Crystal record: TiNbCN (I41md)

The starting structure is that of TiNbN2 (I4_1/amd), with 1/2 of the N replaced by C in one ordered arrangement.

Method
PBEsol: plane-wave DFT, gave the structure
PET-OMat-S: machine-learned potential, relaxed for itself
r2SCAN: meta-GGA DFT, relaxed for itself

Computing times, on virtual CPUs of a shared Intel Xeon (Granite Rapids) server
Method | k-points | One run
PBEsol | 12×12×12 | 1.9 min on 1 CPU
r2SCAN | 12×12×12 | 2.6 min on 1 CPU
PET-OMat-S | n/a | under 1 s on 1 CPU
One run is the wall time to compute the 8-atom cell from scratch, at fixed geometry with those k-points, plus any analysis of its bands, orbitals and charges, which differs between methods.

The formation energy's elemental references include diamond-cubic C. The resistivity is only the part that phonons cause in a perfect, ordered crystal, by the Boltzmann equation with harmonic phonons and no thermal expansion. In tests, half of 39 compounds measured 1.2 to 2 times PBEsol's, in part from their defects. A third measured more, carbides often several times as much, and a few somewhat less. The mean over directions is the inverse of the mean conductivity, and is near a polycrystal's value.

Structure
The crystal is tetragonal (I41md). Its primitive cell in extended XYZ format, in Å:
8
Lattice="-2.1668 2.1668 4.352 2.1668 -2.1668 4.352 2.1668 2.1668 -4.352" pbc="T T T"
C 0 2.167 2.135
C 0 0 8.663
N 0 0 4.389
N 2.167 0 2.213
Ti 0 0 6.575
Ti 0 2.167 0.047
Nb 0 2.167 4.309
Nb 0 0 2.133

Stability
At 0 K, PBEsol finds no imaginary vibration in a supercell of 216 atoms.

Properties
Property | PBEsol | PET-OMat-S | r2SCAN
Formation energy (eV/atom) | −1.215 | −1.070 | −1.260
Volume per atom (Å³) | 10.22 | 10.63 | 10.44
Resistivity from phonons at 300 K (mean over directions), in μΩ cm | 19.5 | n/a | 24.0
Bulk modulus (GPa) | 302 | 269 | n/a

It has no band gap in PBEsol, and the states at the Fermi level are mainly Ti d and Nb d.